Hexagonal Ta7Co6C8 from first principles

The starting structure is that of Ta7Ru6B8 (P6/m), with Ru replaced by Co, and B replaced by C.

VASP relaxed the atoms and the lattice in PBE, with PBE PAW potentials (C, Co, Ta_pv), a 520 eV cutoff, Gaussian smearing of 0.1 eV and 3×3×9 k-points along the computed cell's own vectors. The spins are collinear and spin–orbit coupling is left out, so no moment has an orbital part. An atom's moment is the part within a sphere round it, so the atoms' moments needn't add up to the cell's.

Computing times, on virtual CPUs of a shared server
Method | k-points | Work | Runs | Total CPU time
PBE (VASP) | 3×3×9 | 1 cell of 21 atoms, relaxed | 4 | 86 min
A total includes any relaxation, mostly from another method's geometry, and further runs for band edges, spin states, other properties or references, whose cells and meshes can differ.

A machine-learned potential finds that the relaxed structure, once disturbed, distorts and gains about 143 meV per atom or more. The atoms moved far, or the cell changed much in shape, as it relaxed. So its bonds may not be those of the starting structure. The PBE formation energy is against the pure elements, each relaxed by the same method, and has no fitted corrections. In a test on known compounds, such values lay typically 0.05 eV per atom from measured enthalpies, and over 0.18 in one case of ten.

The crystal is hexagonal, P6/m (No. 175), with a = 9.535 Å, c = 2.990 Å. These and the sites are of the conventional cell, and the computed one has 21 atoms.

Element | Site | Position | Spin moment in PBE (μB)
C | 2c | 1/3, 2/3, 0 | 0.00
C | 6k | 0.0908, 0.3133, 1/2 | 0.00
Co | 6k | 0.1678, 0.5470, 1/2 | 0.00
Ta | 1a | 0, 0, 0 | 0.00
Ta | 6j | 0.3590, 0.0883, 0 | 0.00

Net spin moment of the 21-atom cell: PBE gives 0.00 μB
Formation energy: PBE gives 0.036 eV/atom
Volume: PBE gives 11.21 Å³ per atom

In PBE the state given has no atom with a moment of 0.1 μB or more, and no gap or one of under 0.1 eV. Its spins started with sizes of 2.5 μB on Co. The crystal was first relaxed from a start with parallel spins, and two other patterns of signs were then tried at that geometry. Both ended with much the same moments as the first. An order that wasn't tried may lie lower. The relaxation kept the symmetry of the atoms and their starting spins. Any distortions of under 0.02 Å were then averaged out.

As the formation energy is positive, the crystal is unstable against its elements in this method.